Monoclinic Ti2TaNbN4 from first principles

The starting structure is that of NbN (Fm-3m), with 1/2 of the Nb replaced by Ti and 1/4 of the Nb replaced by Ta in one ordered arrangement.

VASP relaxed the cell in PBE, with PBE PAW potentials (N, Ti_sv, Nb_sv, Ta_pv), a 520 eV cutoff, Gaussian smearing of 0.1 eV. A copy was also relaxed with the machine-learned potential PET-MAD-S 1.6.

Computing times, on virtual CPUs of a shared server
Method | k-points | One run
PBE (VASP) | 8×12×8 | 3.2 min on 2 CPUs
r2SCAN+rVV10 (VASP) | 8×12×8 | 3.6 min on 16 CPUs
PET-MAD-S 1.6 | n/a | under 1 s on 1 CPU
One run is the wall time to compute the 8-atom cell from scratch, at fixed geometry with those k-points, plus any analysis of its bands, orbitals and charges, which differs between methods.

A machine-learned potential finds that this structure, once disturbed, distorts and gains at least 8 meV per atom. The density of states is a broadened average over interpolated bands, and can be 20% or more from the value at the Fermi level itself.

Property | Method and value
Formation energy (eV/atom) | PBE gives −1.359, PET-MAD-S 1.6 gives −1.553
Volume per atom (Å³) | PBE gives 10.21, PET-MAD-S 1.6 gives 10.09
Bulk modulus (GPa) | PET-MAD-S 1.6 gives 265
Density of states at E_F (states/eV per atom) | PBE gives 0.44

It has no band gap in PBE, and the states at the Fermi level are mainly Ti d and Nb d.

At 0 K, PET-MAD-S 1.6 finds it unstable, with imaginary vibration at the zone centre (down to 227i cm⁻¹).

The crystal is monoclinic (P2/m). Its primitive cell in extended XYZ format, in Å:
8
Lattice="5.3412 0 -0.0047 0 -3.055 0 -1.7559 0 -5.0033" pbc="T T T"
N 2.634 0 -3.755
N 3.513 -1.528 -1.217
N 0.072 -1.528 -3.791
N 0.951 0 -1.253
Ti 2.671 0 -0.002
Ti 1.793 -1.528 -2.504
Nb -0.878 0 -2.502
Ta 0 -1.528 0